Relaxed structures: Pb2MgSnS4

In Pb2MgSnS4, every Sn atom was replaced by Zn, Ge or Hg. Each began in the structure of Pb2MgSnS4, and the atoms and the lattice relaxed within its symmetry.

Pb2MgSnS4 (Pmm2), relaxed in LDA (GPAW):
{"group": "Pmm2", "cell": {"a": 3.924, "b": 5.704, "c": 8.057}, "sites": [["Mg", "1d", 0.5, 0.5, 0.3769], ["Pb", "1a", 0, 0, 0.1281], ["Pb", "1d", 0.5, 0.5, 0.8747], ["S", "1b", 0, 0.5, 0.1613], ["S", "1b", 0, 0.5, 0.5981], ["S", "1c", 0.5, 0, 0.3803], ["S", "1c", 0.5, 0, 0.8645], ["Sn", "1a", 0, 0, 0.6161]]}

Pb2MgZnS4 (Pmm2), unstable to distortion according to a learned potential, relaxed in PBEsol (VASP):
{"group": "Pmm2", "cell": {"a": 3.776, "b": 5.697, "c": 7.912}, "sites": [["Mg", "1d", 0.5, 0.5, 0.387], ["Pb", "1a", 0, 0, 0.1334], ["Pb", "1d", 0.5, 0.5, 0.8668], ["S", "1b", 0, 0.5, 0.1681], ["S", "1b", 0, 0.5, 0.6035], ["S", "1c", 0.5, 0, 0.4028], ["S", "1c", 0.5, 0, 0.8201], ["Zn", "1a", 0, 0, 0.6181]]}

Pb2MgZnS4 (Pmm2), unstable to distortion according to a learned potential, relaxed in LDA (GPAW):
{"group": "Pmm2", "cell": {"a": 3.734, "b": 5.632, "c": 7.836}, "sites": [["Mg", "1d", 0.5, 0.5, 0.3877], ["Pb", "1a", 0, 0, 0.1324], ["Pb", "1d", 0.5, 0.5, 0.8679], ["S", "1b", 0, 0.5, 0.1691], ["S", "1b", 0, 0.5, 0.6043], ["S", "1c", 0.5, 0, 0.4029], ["S", "1c", 0.5, 0, 0.8183], ["Zn", "1a", 0, 0, 0.6174]]}

Pb2MgGeS4 (Pmm2), unstable to distortion according to a learned potential, relaxed in PBEsol (VASP):
{"group": "Pmm2", "cell": {"a": 3.886, "b": 5.672, "c": 7.995}, "sites": [["Ge", "1a", 0, 0, 0.6136], ["Mg", "1d", 0.5, 0.5, 0.3825], ["Pb", "1a", 0, 0, 0.1276], ["Pb", "1d", 0.5, 0.5, 0.8717], ["S", "1b", 0, 0.5, 0.1655], ["S", "1b", 0, 0.5, 0.6024], ["S", "1c", 0.5, 0, 0.3918], ["S", "1c", 0.5, 0, 0.8451]]}

Pb2MgGeS4 (Pmm2), unstable to distortion according to a learned potential, relaxed in LDA (GPAW):
{"group": "Pmm2", "cell": {"a": 3.844, "b": 5.614, "c": 7.92}, "sites": [["Ge", "1a", 0, 0, 0.6144], ["Mg", "1d", 0.5, 0.5, 0.3828], ["Pb", "1a", 0, 0, 0.1279], ["Pb", "1d", 0.5, 0.5, 0.8726], ["S", "1b", 0, 0.5, 0.1655], ["S", "1b", 0, 0.5, 0.6026], ["S", "1c", 0.5, 0, 0.3905], ["S", "1c", 0.5, 0, 0.8437]]}

Pb2MgHgS4 (Pmm2), unstable to distortion according to a learned potential, relaxed in PBEsol (VASP):
{"group": "Pmm2", "cell": {"a": 3.917, "b": 5.781, "c": 7.941}, "sites": [["Hg", "1a", 0, 0, 0.6197], ["Mg", "1d", 0.5, 0.5, 0.3806], ["Pb", "1a", 0, 0, 0.131], ["Pb", "1d", 0.5, 0.5, 0.8675], ["S", "1b", 0, 0.5, 0.1608], ["S", "1b", 0, 0.5, 0.5994], ["S", "1c", 0.5, 0, 0.3893], ["S", "1c", 0.5, 0, 0.8517]]}

Pb2MgHgS4 (Pmm2), unstable to distortion according to a learned potential, relaxed in LDA (GPAW):
{"group": "Pmm2", "cell": {"a": 3.881, "b": 5.72, "c": 7.862}, "sites": [["Hg", "1a", 0, 0, 0.6195], ["Mg", "1d", 0.5, 0.5, 0.3808], ["Pb", "1a", 0, 0, 0.1302], ["Pb", "1d", 0.5, 0.5, 0.8685], ["S", "1b", 0, 0.5, 0.161], ["S", "1b", 0, 0.5, 0.6001], ["S", "1c", 0.5, 0, 0.3889], ["S", "1c", 0.5, 0, 0.851]]}

Pb2MgZnS4 (Pmm2), held on the lattice of Pb2MgSnS4, relaxed in r2SCAN (VASP):
{"group": "Pmm2", "cell": {"a": 3.992, "b": 5.822, "c": 8.245}, "sites": [["Mg", "1d", 0.5, 0.5, 0.3796], ["Pb", "1a", 0, 0, 0.1543], ["Pb", "1d", 0.5, 0.5, 0.854], ["S", "1b", 0, 0.5, 0.1767], ["S", "1b", 0, 0.5, 0.6045], ["S", "1c", 0.5, 0, 0.3903], ["S", "1c", 0.5, 0, 0.8028], ["Zn", "1a", 0, 0, 0.6377]]}

Pb2MgZnS4 (Pmm2), held on the lattice of Pb2MgSnS4, relaxed in PBEsol (VASP):
{"group": "Pmm2", "cell": {"a": 3.964, "b": 5.763, "c": 8.14}, "sites": [["Mg", "1d", 0.5, 0.5, 0.3829], ["Pb", "1a", 0, 0, 0.1496], ["Pb", "1d", 0.5, 0.5, 0.8592], ["S", "1b", 0, 0.5, 0.1716], ["S", "1b", 0, 0.5, 0.6043], ["S", "1c", 0.5, 0, 0.3936], ["S", "1c", 0.5, 0, 0.8062], ["Zn", "1a", 0, 0, 0.6326]]}

Pb2MgZnS4 (Pmm2), held on the lattice of Pb2MgSnS4, relaxed in LDA (GPAW):
{"group": "Pmm2", "cell": {"a": 3.925, "b": 5.705, "c": 8.057}, "sites": [["Mg", "1d", 0.5, 0.5, 0.3839], ["Pb", "1a", 0, 0, 0.1481], ["Pb", "1d", 0.5, 0.5, 0.8606], ["S", "1b", 0, 0.5, 0.1722], ["S", "1b", 0, 0.5, 0.6051], ["S", "1c", 0.5, 0, 0.3937], ["S", "1c", 0.5, 0, 0.8048], ["Zn", "1a", 0, 0, 0.6317]]}
